Relaxed structures: FeSbTe4

Shear strain was applied to FeSbTe4 between [010] and [001]. The strain is the decrease of the right angle between them, in hundredths of a radian. Indices refer to the conventional cell of the ordered crystal (P2/m). Only the atoms relaxed in the strained cells.

FeSbTe4 (P2/m), +1.8% shear strain between [010] and [001], relaxed in rev-vdW-DF2 (VASP):
{"group": "P-1", "cell": {"a": 3.936, "b": 5.526, "c": 7.369, "alpha": 85.81, "beta": 88.97, "gamma": 89.92}, "sites": [["Fe", "1a", 0, 0, 0], ["Sb", "1f", 0.5, 0, 0.5], ["Te", "2i", 0.0008, 0.7149, 0.2917], ["Te", "2i", 0.4965, 0.2469, 0.1236]]}

FeSbTe4 (P2/m), +3.6% shear strain between [010] and [001], relaxed in rev-vdW-DF2 (VASP):
{"group": "P-1", "cell": {"a": 3.937, "b": 5.526, "c": 7.37, "alpha": 85.81, "beta": 87.94, "gamma": 89.85}, "sites": [["Fe", "1a", 0, 0, 0], ["Sb", "1f", 0.5, 0, 0.5], ["Te", "2i", 0.0017, 0.7149, 0.2916], ["Te", "2i", 0.493, 0.2468, 0.1237]]}

FeSbTe4 (P2/m), +5.4% shear strain between [010] and [001], relaxed in rev-vdW-DF2 (VASP):
{"group": "P-1", "cell": {"a": 3.938, "b": 5.526, "c": 7.371, "alpha": 85.81, "beta": 86.91, "gamma": 89.77}, "sites": [["Fe", "1a", 0, 0, 0], ["Sb", "1f", 0.5, 0, 0.5], ["Te", "2i", 0.0026, 0.7148, 0.2914], ["Te", "2i", 0.4895, 0.2466, 0.1238]]}
